Relaxed structures: Ga8N5P3

In Ga8N5P3, every Ga atom was replaced by Al or In. Each began in the structure of Ga8N5P3, and the atoms and the lattice relaxed within its symmetry.

Ga8N5P3 (P3m1), relaxed in r2SCAN (our DFT code):
{"group": "P3m1", "cell": {"a": 3.43, "c": 22.578}, "sites": [["Ga", "1a", 0, 0, 0.0901], ["Ga", "1a", 0, 0, 0.3876], ["Ga", "1a", 0, 0, 0.6465], ["Ga", "1a", 0, 0, 0.8683], ["Ga", "1c", "2/3", "1/3", 0.2398], ["Ga", "1c", "2/3", "1/3", 0.5352], ["Ga", "1c", "2/3", "1/3", 0.7575], ["Ga", "1c", "2/3", "1/3", 0.979], ["N", "1a", 0, 0, 0.7328], ["N", "1a", 0, 0, 0.9549], ["N", "1c", "2/3", "1/3", 0.0657], ["N", "1c", "2/3", "1/3", 0.6216], ["N", "1c", "2/3", "1/3", 0.8439], ["P", "1a", 0, 0, 0.1948], ["P", "1a", 0, 0, 0.4898], ["P", "1c", "2/3", "1/3", 0.3424]]}

Ga8N5P3 (P3m1), relaxed in PBEsol (our DFT code):
{"group": "P3m1", "cell": {"a": 3.418, "c": 22.624}, "sites": [["Ga", "1a", 0, 0, 0.0894], ["Ga", "1a", 0, 0, 0.388], ["Ga", "1a", 0, 0, 0.6467], ["Ga", "1a", 0, 0, 0.8683], ["Ga", "1c", "2/3", "1/3", 0.2399], ["Ga", "1c", "2/3", "1/3", 0.5359], ["Ga", "1c", "2/3", "1/3", 0.7577], ["Ga", "1c", "2/3", "1/3", 0.9787], ["N", "1a", 0, 0, 0.7331], ["N", "1a", 0, 0, 0.955], ["N", "1c", "2/3", "1/3", 0.0655], ["N", "1c", "2/3", "1/3", 0.6219], ["N", "1c", "2/3", "1/3", 0.8442], ["P", "1a", 0, 0, 0.1941], ["P", "1a", 0, 0, 0.4896], ["P", "1c", "2/3", "1/3", 0.342]]}

Ga8N5P3 (P3m1), relaxed in BEEF-vdW (VASP):
{"group": "P3m1", "cell": {"a": 3.479, "c": 22.939}, "sites": [["Ga", "1a", 0, 0, 0.0911], ["Ga", "1a", 0, 0, 0.3873], ["Ga", "1a", 0, 0, 0.646], ["Ga", "1a", 0, 0, 0.8687], ["Ga", "1c", "2/3", "1/3", 0.2401], ["Ga", "1c", "2/3", "1/3", 0.5342], ["Ga", "1c", "2/3", "1/3", 0.7575], ["Ga", "1c", "2/3", "1/3", 0.9798], ["N", "1a", 0, 0, 0.7322], ["N", "1a", 0, 0, 0.9553], ["N", "1c", "2/3", "1/3", 0.0664], ["N", "1c", "2/3", "1/3", 0.6204], ["N", "1c", "2/3", "1/3", 0.8438], ["P", "1a", 0, 0, 0.1956], ["P", "1a", 0, 0, 0.4892], ["P", "1c", "2/3", "1/3", 0.3425]]}

Ga8N5P3 (P3m1), relaxed in HSE06 (our DFT code):
{"group": "P3m1", "cell": {"a": 3.431, "c": 22.589}, "sites": [["Ga", "1a", 0, 0, 0.0898], ["Ga", "1a", 0, 0, 0.3876], ["Ga", "1a", 0, 0, 0.6468], ["Ga", "1a", 0, 0, 0.8682], ["Ga", "1c", "2/3", "1/3", 0.2395], ["Ga", "1c", "2/3", "1/3", 0.5357], ["Ga", "1c", "2/3", "1/3", 0.7576], ["Ga", "1c", "2/3", "1/3", 0.9788], ["N", "1a", 0, 0, 0.7331], ["N", "1a", 0, 0, 0.9546], ["N", "1c", "2/3", "1/3", 0.0652], ["N", "1c", "2/3", "1/3", 0.6223], ["N", "1c", "2/3", "1/3", 0.8439], ["P", "1a", 0, 0, 0.1944], ["P", "1a", 0, 0, 0.4903], ["P", "1c", "2/3", "1/3", 0.3424]]}

Ga8N5P3 (P3m1), relaxed in HISS (our DFT code):
{"group": "P3m1", "cell": {"a": 3.406, "c": 22.437}, "sites": [["Ga", "1a", 0, 0, 0.09], ["Ga", "1a", 0, 0, 0.3874], ["Ga", "1a", 0, 0, 0.6468], ["Ga", "1a", 0, 0, 0.8683], ["Ga", "1c", "2/3", "1/3", 0.2395], ["Ga", "1c", "2/3", "1/3", 0.5356], ["Ga", "1c", "2/3", "1/3", 0.7576], ["Ga", "1c", "2/3", "1/3", 0.9789], ["N", "1a", 0, 0, 0.733], ["N", "1a", 0, 0, 0.9545], ["N", "1c", "2/3", "1/3", 0.0652], ["N", "1c", "2/3", "1/3", 0.6222], ["N", "1c", "2/3", "1/3", 0.8438], ["P", "1a", 0, 0, 0.1945], ["P", "1a", 0, 0, 0.4903], ["P", "1c", "2/3", "1/3", 0.3425]]}

Al8N5P3 (P3m1), relaxed in r2SCAN (our DFT code):
{"group": "P3m1", "cell": {"a": 3.379, "c": 22.126}, "sites": [["Al", "1a", 0, 0, 0.0804], ["Al", "1a", 0, 0, 0.3899], ["Al", "1a", 0, 0, 0.6522], ["Al", "1a", 0, 0, 0.8664], ["Al", "1c", "2/3", "1/3", 0.2361], ["Al", "1c", "2/3", "1/3", 0.5441], ["Al", "1c", "2/3", "1/3", 0.7593], ["Al", "1c", "2/3", "1/3", 0.9734], ["N", "1a", 0, 0, 0.7374], ["N", "1a", 0, 0, 0.9516], ["N", "1c", "2/3", "1/3", 0.0586], ["N", "1c", "2/3", "1/3", 0.6301], ["N", "1c", "2/3", "1/3", 0.8445], ["P", "1a", 0, 0, 0.1878], ["P", "1a", 0, 0, 0.4961], ["P", "1c", "2/3", "1/3", 0.3421]]}

Al8N5P3 (P3m1), relaxed in PBEsol (our DFT code):
{"group": "P3m1", "cell": {"a": 3.37, "c": 22.151}, "sites": [["Al", "1a", 0, 0, 0.078], ["Al", "1a", 0, 0, 0.391], ["Al", "1a", 0, 0, 0.653], ["Al", "1a", 0, 0, 0.8657], ["Al", "1c", "2/3", "1/3", 0.2362], ["Al", "1c", "2/3", "1/3", 0.5458], ["Al", "1c", "2/3", "1/3", 0.7595], ["Al", "1c", "2/3", "1/3", 0.9719], ["N", "1a", 0, 0, 0.7387], ["N", "1a", 0, 0, 0.9514], ["N", "1c", "2/3", "1/3", 0.0576], ["N", "1c", "2/3", "1/3", 0.6318], ["N", "1c", "2/3", "1/3", 0.8451], ["P", "1a", 0, 0, 0.186], ["P", "1a", 0, 0, 0.4966], ["P", "1c", "2/3", "1/3", 0.3417]]}

Al8N5P3 (P3m1), relaxed in BEEF-vdW (VASP):
{"group": "P3m1", "cell": {"a": 3.398, "c": 22.3}, "sites": [["Al", "1a", 0, 0, 0.0816], ["Al", "1a", 0, 0, 0.3898], ["Al", "1a", 0, 0, 0.6514], ["Al", "1a", 0, 0, 0.8666], ["Al", "1c", "2/3", "1/3", 0.2366], ["Al", "1c", "2/3", "1/3", 0.5432], ["Al", "1c", "2/3", "1/3", 0.7591], ["Al", "1c", "2/3", "1/3", 0.9741], ["N", "1a", 0, 0, 0.7367], ["N", "1a", 0, 0, 0.952], ["N", "1c", "2/3", "1/3", 0.0595], ["N", "1c", "2/3", "1/3", 0.629], ["N", "1c", "2/3", "1/3", 0.8444], ["P", "1a", 0, 0, 0.1885], ["P", "1a", 0, 0, 0.4953], ["P", "1c", "2/3", "1/3", 0.3421]]}

Al8N5P3 (P3m1), relaxed in HSE06 (our DFT code):
{"group": "P3m1", "cell": {"a": 3.374, "c": 22.107}, "sites": [["Al", "1a", 0, 0, 0.0802], ["Al", "1a", 0, 0, 0.3899], ["Al", "1a", 0, 0, 0.6525], ["Al", "1a", 0, 0, 0.8664], ["Al", "1c", "2/3", "1/3", 0.2357], ["Al", "1c", "2/3", "1/3", 0.5445], ["Al", "1c", "2/3", "1/3", 0.7594], ["Al", "1c", "2/3", "1/3", 0.9733], ["N", "1a", 0, 0, 0.7375], ["N", "1a", 0, 0, 0.9514], ["N", "1c", "2/3", "1/3", 0.0584], ["N", "1c", "2/3", "1/3", 0.6304], ["N", "1c", "2/3", "1/3", 0.8445], ["P", "1a", 0, 0, 0.1876], ["P", "1a", 0, 0, 0.4963], ["P", "1c", "2/3", "1/3", 0.3421]]}

Al8N5P3 (P3m1), relaxed in HISS (our DFT code):
{"group": "P3m1", "cell": {"a": 3.362, "c": 22.025}, "sites": [["Al", "1a", 0, 0, 0.0807], ["Al", "1a", 0, 0, 0.3897], ["Al", "1a", 0, 0, 0.6524], ["Al", "1a", 0, 0, 0.8665], ["Al", "1c", "2/3", "1/3", 0.2355], ["Al", "1c", "2/3", "1/3", 0.5442], ["Al", "1c", "2/3", "1/3", 0.7595], ["Al", "1c", "2/3", "1/3", 0.9736], ["N", "1a", 0, 0, 0.7372], ["N", "1a", 0, 0, 0.9514], ["N", "1c", "2/3", "1/3", 0.0585], ["N", "1c", "2/3", "1/3", 0.6301], ["N", "1c", "2/3", "1/3", 0.8443], ["P", "1a", 0, 0, 0.1879], ["P", "1a", 0, 0, 0.4963], ["P", "1c", "2/3", "1/3", 0.3422]]}

In8N5P3 (P3m1), relaxed in r2SCAN (our DFT code):
{"group": "P3m1", "cell": {"a": 3.769, "c": 24.649}, "sites": [["In", "1a", 0, 0, 0.0883], ["In", "1a", 0, 0, 0.3875], ["In", "1a", 0, 0, 0.6469], ["In", "1a", 0, 0, 0.8678], ["In", "1c", "2/3", "1/3", 0.2394], ["In", "1c", "2/3", "1/3", 0.5351], ["In", "1c", "2/3", "1/3", 0.7576], ["In", "1c", "2/3", "1/3", 0.9776], ["N", "1a", 0, 0, 0.7347], ["N", "1a", 0, 0, 0.9562], ["N", "1c", "2/3", "1/3", 0.066], ["N", "1c", "2/3", "1/3", 0.6229], ["N", "1c", "2/3", "1/3", 0.8458], ["P", "1a", 0, 0, 0.1935], ["P", "1a", 0, 0, 0.4892], ["P", "1c", "2/3", "1/3", 0.3416]]}

In8N5P3 (P3m1), relaxed in PBEsol (our DFT code):
{"group": "P3m1", "cell": {"a": 3.747, "c": 24.653}, "sites": [["In", "1a", 0, 0, 0.0881], ["In", "1a", 0, 0, 0.3878], ["In", "1a", 0, 0, 0.6469], ["In", "1a", 0, 0, 0.8679], ["In", "1c", "2/3", "1/3", 0.2396], ["In", "1c", "2/3", "1/3", 0.5355], ["In", "1c", "2/3", "1/3", 0.7577], ["In", "1c", "2/3", "1/3", 0.9776], ["N", "1a", 0, 0, 0.7347], ["N", "1a", 0, 0, 0.9563], ["N", "1c", "2/3", "1/3", 0.0661], ["N", "1c", "2/3", "1/3", 0.6227], ["N", "1c", "2/3", "1/3", 0.8458], ["P", "1a", 0, 0, 0.1931], ["P", "1a", 0, 0, 0.4888], ["P", "1c", "2/3", "1/3", 0.3413]]}

In8N5P3 (P3m1), relaxed in BEEF-vdW (VASP):
{"group": "P3m1", "cell": {"a": 3.821, "c": 25.1}, "sites": [["In", "1a", 0, 0, 0.0903], ["In", "1a", 0, 0, 0.3871], ["In", "1a", 0, 0, 0.6459], ["In", "1a", 0, 0, 0.8683], ["In", "1c", "2/3", "1/3", 0.24], ["In", "1c", "2/3", "1/3", 0.5336], ["In", "1c", "2/3", "1/3", 0.7573], ["In", "1c", "2/3", "1/3", 0.9789], ["N", "1a", 0, 0, 0.7334], ["N", "1a", 0, 0, 0.9566], ["N", "1c", "2/3", "1/3", 0.0672], ["N", "1c", "2/3", "1/3", 0.621], ["N", "1c", "2/3", "1/3", 0.8453], ["P", "1a", 0, 0, 0.1949], ["P", "1a", 0, 0, 0.4882], ["P", "1c", "2/3", "1/3", 0.3418]]}

In8N5P3 (P3m1), relaxed in HSE06 (our DFT code):
{"group": "P3m1", "cell": {"a": 3.761, "c": 24.601}, "sites": [["In", "1a", 0, 0, 0.0891], ["In", "1a", 0, 0, 0.3874], ["In", "1a", 0, 0, 0.6466], ["In", "1a", 0, 0, 0.8678], ["In", "1c", "2/3", "1/3", 0.2394], ["In", "1c", "2/3", "1/3", 0.5348], ["In", "1c", "2/3", "1/3", 0.7574], ["In", "1c", "2/3", "1/3", 0.978], ["N", "1a", 0, 0, 0.7343], ["N", "1a", 0, 0, 0.9559], ["N", "1c", "2/3", "1/3", 0.0661], ["N", "1c", "2/3", "1/3", 0.6228], ["N", "1c", "2/3", "1/3", 0.8453], ["P", "1a", 0, 0, 0.1938], ["P", "1a", 0, 0, 0.4894], ["P", "1c", "2/3", "1/3", 0.3418]]}

In8N5P3 (P3m1), relaxed in HISS (our DFT code):
{"group": "P3m1", "cell": {"a": 3.734, "c": 24.423}, "sites": [["In", "1a", 0, 0, 0.0897], ["In", "1a", 0, 0, 0.3871], ["In", "1a", 0, 0, 0.6465], ["In", "1a", 0, 0, 0.8679], ["In", "1c", "2/3", "1/3", 0.2394], ["In", "1c", "2/3", "1/3", 0.5346], ["In", "1c", "2/3", "1/3", 0.7573], ["In", "1c", "2/3", "1/3", 0.9783], ["N", "1a", 0, 0, 0.7341], ["N", "1a", 0, 0, 0.9557], ["N", "1c", "2/3", "1/3", 0.0662], ["N", "1c", "2/3", "1/3", 0.6228], ["N", "1c", "2/3", "1/3", 0.8451], ["P", "1a", 0, 0, 0.194], ["P", "1a", 0, 0, 0.4895], ["P", "1c", "2/3", "1/3", 0.3419]]}

Al8N5P3 (P3m1), held on the lattice of Ga8N5P3, relaxed in r2SCAN (our DFT code):
{"group": "P3m1", "cell": {"a": 3.431, "c": 22.564}, "sites": [["Al", "1a", 0, 0, 0.0816], ["Al", "1a", 0, 0, 0.3896], ["Al", "1a", 0, 0, 0.652], ["Al", "1a", 0, 0, 0.8668], ["Al", "1c", "2/3", "1/3", 0.2361], ["Al", "1c", "2/3", "1/3", 0.5434], ["Al", "1c", "2/3", "1/3", 0.7594], ["Al", "1c", "2/3", "1/3", 0.9741], ["N", "1a", 0, 0, 0.7365], ["N", "1a", 0, 0, 0.9513], ["N", "1c", "2/3", "1/3", 0.0587], ["N", "1c", "2/3", "1/3", 0.6288], ["N", "1c", "2/3", "1/3", 0.8439], ["P", "1a", 0, 0, 0.1889], ["P", "1a", 0, 0, 0.4961], ["P", "1c", "2/3", "1/3", 0.3427]]}

Al8N5P3 (P3m1), held on the lattice of Ga8N5P3, relaxed in PBEsol (our DFT code):
{"group": "P3m1", "cell": {"a": 3.419, "c": 22.626}, "sites": [["Al", "1a", 0, 0, 0.0797], ["Al", "1a", 0, 0, 0.3906], ["Al", "1a", 0, 0, 0.6526], ["Al", "1a", 0, 0, 0.8664], ["Al", "1c", "2/3", "1/3", 0.2364], ["Al", "1c", "2/3", "1/3", 0.5447], ["Al", "1c", "2/3", "1/3", 0.7596], ["Al", "1c", "2/3", "1/3", 0.973], ["N", "1a", 0, 0, 0.7374], ["N", "1a", 0, 0, 0.9512], ["N", "1c", "2/3", "1/3", 0.0579], ["N", "1c", "2/3", "1/3", 0.6301], ["N", "1c", "2/3", "1/3", 0.8444], ["P", "1a", 0, 0, 0.1875], ["P", "1a", 0, 0, 0.4964], ["P", "1c", "2/3", "1/3", 0.3422]]}

Al8N5P3 (P3m1), held on the lattice of Ga8N5P3, relaxed in BEEF-vdW (VASP):
{"group": "P3m1", "cell": {"a": 3.481, "c": 22.924}, "sites": [["Al", "1a", 0, 0, 0.0831], ["Al", "1a", 0, 0, 0.3893], ["Al", "1a", 0, 0, 0.6512], ["Al", "1a", 0, 0, 0.8672], ["Al", "1c", "2/3", "1/3", 0.2366], ["Al", "1c", "2/3", "1/3", 0.5421], ["Al", "1c", "2/3", "1/3", 0.7592], ["Al", "1c", "2/3", "1/3", 0.9751], ["N", "1a", 0, 0, 0.7355], ["N", "1a", 0, 0, 0.9516], ["N", "1c", "2/3", "1/3", 0.0595], ["N", "1c", "2/3", "1/3", 0.6274], ["N", "1c", "2/3", "1/3", 0.8436], ["P", "1a", 0, 0, 0.1902], ["P", "1a", 0, 0, 0.4955], ["P", "1c", "2/3", "1/3", 0.343]]}

Al8N5P3 (P3m1), held on the lattice of Ga8N5P3, relaxed in HSE06 (our DFT code):
{"group": "P3m1", "cell": {"a": 3.432, "c": 22.584}, "sites": [["Al", "1a", 0, 0, 0.0812], ["Al", "1a", 0, 0, 0.3897], ["Al", "1a", 0, 0, 0.6523], ["Al", "1a", 0, 0, 0.8667], ["Al", "1c", "2/3", "1/3", 0.2358], ["Al", "1c", "2/3", "1/3", 0.5439], ["Al", "1c", "2/3", "1/3", 0.7595], ["Al", "1c", "2/3", "1/3", 0.9739], ["N", "1a", 0, 0, 0.7367], ["N", "1a", 0, 0, 0.9511], ["N", "1c", "2/3", "1/3", 0.0583], ["N", "1c", "2/3", "1/3", 0.6293], ["N", "1c", "2/3", "1/3", 0.8439], ["P", "1a", 0, 0, 0.1886], ["P", "1a", 0, 0, 0.4965], ["P", "1c", "2/3", "1/3", 0.3427]]}

Al8N5P3 (P3m1), held on the lattice of Ga8N5P3, relaxed in HISS (our DFT code):
{"group": "P3m1", "cell": {"a": 3.406, "c": 22.446}, "sites": [["Al", "1a", 0, 0, 0.0815], ["Al", "1a", 0, 0, 0.3896], ["Al", "1a", 0, 0, 0.6523], ["Al", "1a", 0, 0, 0.8668], ["Al", "1c", "2/3", "1/3", 0.2357], ["Al", "1c", "2/3", "1/3", 0.5437], ["Al", "1c", "2/3", "1/3", 0.7596], ["Al", "1c", "2/3", "1/3", 0.9741], ["N", "1a", 0, 0, 0.7365], ["N", "1a", 0, 0, 0.951], ["N", "1c", "2/3", "1/3", 0.0584], ["N", "1c", "2/3", "1/3", 0.6291], ["N", "1c", "2/3", "1/3", 0.8438], ["P", "1a", 0, 0, 0.1887], ["P", "1a", 0, 0, 0.4964], ["P", "1c", "2/3", "1/3", 0.3427]]}
